Relaxed structures: Ge3Si

In Ge3Si, one Si atom in 8 was replaced by Al, Ga or In. All runs used one cell of 32 atoms, in which the atoms and the lattice relaxed.

Al substituting for Si in Ge3Si (P-4m2), 1 in 8, relaxed in PBE (GPAW):
{"group": "I-42m", "cell": {"a": 11.398, "c": 11.392}, "sites": [["Al", "2a", 0, 0, 0], ["Ge", "8i", 0.1239, 0.1239, 0.3772], ["Ge", "8i", 0.1273, 0.1273, 0.8769], ["Ge", "16j", 0.0018, 0.2507, 0.7496], ["Ge", "16j", 0.1243, 0.3745, 0.121], ["Si", "2b", 0, 0, 0.5], ["Si", "4c", 0, 0.5, 0], ["Si", "8i", 0.2488, 0.2488, 0.4981]]}

Ga substituting for Si in Ge3Si (P-4m2), 1 in 8, relaxed in PBE (GPAW):
{"group": "I-42m", "cell": {"a": 11.393, "c": 11.388}, "sites": [["Ga", "2a", 0, 0, 0], ["Ge", "8i", 0.124, 0.124, 0.3773], ["Ge", "8i", 0.1267, 0.1267, 0.8773], ["Ge", "16j", 0.0016, 0.2505, 0.7497], ["Ge", "16j", 0.1243, 0.3745, 0.1211], ["Si", "2b", 0, 0, 0.5], ["Si", "4c", 0, 0.5, 0], ["Si", "8i", 0.2491, 0.2491, 0.4984]]}

In substituting for Si in Ge3Si (P-4m2), 1 in 8, relaxed in PBE (GPAW):
{"group": "I-42m", "cell": {"a": 11.449, "c": 11.422}, "sites": [["Ge", "8i", 0.123, 0.123, 0.3772], ["Ge", "8i", 0.1327, 0.1327, 0.8718], ["Ge", "16j", 0.0015, 0.2521, 0.7483], ["Ge", "16j", 0.1236, 0.3746, 0.1202], ["In", "2a", 0, 0, 0], ["Si", "2b", 0, 0, 0.5], ["Si", "4c", 0, 0.5, 0], ["Si", "8i", 0.2472, 0.2472, 0.4982]]}
